BaAu3Si (I4mm)

The starting structure is a calculated one from the Open Quantum Materials Database.

Our DFT code relaxed the cell in r2SCAN, with our DFT code's soft PAW datasets, plane waves to 500 eV, Gaussian smearing of 0.1 eV. A copy was also relaxed with PBEsol (our DFT code).

Computing times, on virtual CPUs of a shared AMD EPYC server
Method | k-points | One run
r2SCAN (our DFT code) | 9×9×9 | 78 s on 1 CPU
r2SCAN (VASP) | 9×9×9 | not given
PBEsol (our DFT code) | 9×9×9 | 37 s on 1 CPU
r2SCAN+SOC (our DFT code) | 9×9×9 | 2.9 min on 1 CPU
TM (VASP) | 9×9×9 | not given
HSE06 (our DFT code) | 7×7×7 | 76 s on 4 CPUs
One run is the wall time to compute the 5-atom cell from scratch, at fixed geometry with those k-points, plus any analysis of its bands, orbitals and charges, which differs between methods.

The plasma energy is the unscreened one, from the bands' slopes on the Fermi surface, which was sampled on a fine grid of its own, and not on the k-mesh. It is not the plasmon's energy, which is shifted by transitions between bands. Among metals that have been measured, Drude fits to optical data mostly come within 10% of such values for simple and noble metals. They are up to about 40% lower for transition metals and their compounds, and lower still for strongly correlated ones. The mean over directions is a root mean square. Spin-orbit coupling can matter with Au: in tests on metals with 5d elements, it lowered the plasma energy by 5% typically and 17% at most. The product ρλ of resistivity and mean free path follows from the Fermi surface alone, which was sampled on a fine grid of its own, and not on the k-mesh. It assumes one mean free path λ for all electrons, and gives neither ρ nor λ by itself. The smaller it is, the less resistivity a thin film's or wire's surfaces add. As a guide to real films it is rough: among metals that have been measured, fits to resistivity against thickness match it for some, and are larger for most, at times tenfold. The mean over directions is a harmonic one. Spin-orbit coupling can matter with Au: in tests on W and Pt, it raised ρλ by 10 to 25%.

Tetragonal, I4mm (No. 107), with a = 4.713 Å, c = 10.193 Å
Si 2a (0, 0, 0.3466)
Ba 2a (0, 0, 0.9993)
Au 2a (0, 0, 0.5884), 4b (0, 1/2, 0.2614)

Property | Method and value
Formation energy (eV/atom) | r2SCAN gives −0.588, PBEsol gives −0.551
Volume per atom (Å³) | r2SCAN gives 22.64, PBEsol gives 21.85
Drude plasma energy (mean over directions), in eV | r2SCAN gives 3.96, PBEsol gives 4.08
Resistivity times mean free path, ρλ (mean over directions), in 10⁻¹⁶ Ω m² | r2SCAN gives 18.8, PBEsol gives 18.2

It has no band gap in r2SCAN. It has none in HSE06 either.

A sample of this composition has been made, with a cell that fits P4/nmm (Zeiringer et al., 2012).

At 0 K, PBEsol finds an imaginary vibration in a supercell of 135 atoms, which may only come from too few k-points.